Relaxed structures: In3NPAs

One point defect at a time was put into In3NPAs: N vacancy; P vacancy. The perfect cell has 24 atoms. Its lattice was held, and the atoms relaxed.

A neutral N vacancy in In3NPAs (P3m1), 24-atom cell, relaxed in r2SCAN (VASP):
{"group": "P3m1", "cell": {"a": 8.008, "c": 9.942}, "sites": [["As", "1c", "2/3", "1/3", 0.0928], ["As", "3d", 0.1674, 0.3347, 0.106], ["In", "1a", 0, 0, 0.9936], ["In", "1b", "1/3", "2/3", 0.5864], ["In", "1c", "2/3", "1/3", 0.3631], ["In", "3d", 0.0057, 0.5028, 0.987], ["In", "3d", 0.1512, 0.3024, 0.3729], ["In", "3d", 0.3383, 0.1692, 0.6464], ["N", "3d", 0.3317, 0.1658, 0.4254], ["P", "1a", 0, 0, 0.7386], ["P", "3d", 0.0177, 0.5088, 0.7309]]}

A neutral N vacancy in In3NPAs (P3m1), 24-atom cell, relaxed in PBEsol (VASP):
{"group": "P3m1", "cell": {"a": 7.954, "c": 9.951}, "sites": [["As", "1c", "2/3", "1/3", 0.094], ["As", "3d", 0.1671, 0.3342, 0.1078], ["In", "1a", 0, 0, 0.9906], ["In", "1b", "1/3", "2/3", 0.5797], ["In", "1c", "2/3", "1/3", 0.366], ["In", "3d", 0.0065, 0.5032, 0.9846], ["In", "3d", 0.152, 0.304, 0.3761], ["In", "3d", 0.3399, 0.1699, 0.6461], ["N", "3d", 0.3333, 0.1667, 0.4258], ["P", "1a", 0, 0, 0.7378], ["P", "3d", 0.0218, 0.5109, 0.7304]]}

A neutral N vacancy in In3NPAs (P3m1), 24-atom cell, relaxed in LDA (CP2K):
{"group": "P3m1", "cell": {"a": 7.903, "c": 9.888}, "sites": [["As", "1b", "1/3", "2/3", 0.0934], ["As", "3d", 0.3322, 0.1661, 0.108], ["In", "1a", 0, 0, 0.5771], ["In", "1b", "1/3", "2/3", 0.3655], ["In", "1c", "2/3", "1/3", 0.9917], ["In", "3d", 0.0067, 0.5034, 0.6466], ["In", "3d", 0.1632, 0.3265, 0.9849], ["In", "3d", 0.3619, 0.1809, 0.376], ["N", "3d", 0.0002, 0.5001, 0.4258], ["P", "1c", "2/3", "1/3", 0.7384], ["P", "3d", 0.1552, 0.3103, 0.7301]]}

A neutral P vacancy in In3NPAs (P3m1), 24-atom cell, relaxed in r2SCAN (VASP):
{"group": "P3m1", "cell": {"a": 8.008, "c": 9.942}, "sites": [["As", "1a", 0, 0, 0.1034], ["As", "3d", 0.0283, 0.5141, 0.0921], ["In", "1a", 0, 0, 0.3698], ["In", "1b", "1/3", "2/3", 0.9266], ["In", "1c", "2/3", "1/3", 0.6331], ["In", "3d", 0.0041, 0.5021, 0.3629], ["In", "3d", 0.1683, 0.3366, 0.6448], ["In", "3d", 0.3418, 0.1709, 0.002], ["N", "1c", "2/3", "1/3", 0.4142], ["N", "3d", 0.1702, 0.3403, 0.4276], ["P", "3d", 0.3378, 0.1689, 0.7429]]}

A neutral P vacancy in In3NPAs (P3m1), 24-atom cell, relaxed in PBEsol (VASP):
{"group": "P3m1", "cell": {"a": 7.954, "c": 9.951}, "sites": [["As", "1a", 0, 0, 0.1038], ["As", "3d", 0.0445, 0.5222, 0.0921], ["In", "1a", 0, 0, 0.3718], ["In", "1b", "1/3", "2/3", 0.8995], ["In", "1c", "2/3", "1/3", 0.6333], ["In", "3d", 0.0039, 0.5019, 0.3653], ["In", "3d", 0.1691, 0.3382, 0.6461], ["In", "3d", 0.3473, 0.1736, 0.0032], ["N", "1c", "2/3", "1/3", 0.4142], ["N", "3d", 0.1694, 0.3389, 0.4289], ["P", "3d", 0.338, 0.169, 0.7449]]}

A neutral P vacancy in In3NPAs (P3m1), 24-atom cell, relaxed in LDA (CP2K):
{"group": "P3m1", "cell": {"a": 7.903, "c": 9.888}, "sites": [["As", "1a", 0, 0, 0.1043], ["As", "3d", 0.0464, 0.5232, 0.0914], ["In", "1a", 0, 0, 0.3724], ["In", "1b", "1/3", "2/3", 0.8962], ["In", "1c", "2/3", "1/3", 0.6334], ["In", "3d", 0.0041, 0.502, 0.3645], ["In", "3d", 0.1698, 0.3395, 0.647], ["In", "3d", 0.3478, 0.1739, 0.004], ["N", "1c", "2/3", "1/3", 0.4136], ["N", "3d", 0.1695, 0.339, 0.429], ["P", "3d", 0.3381, 0.169, 0.7453]]}
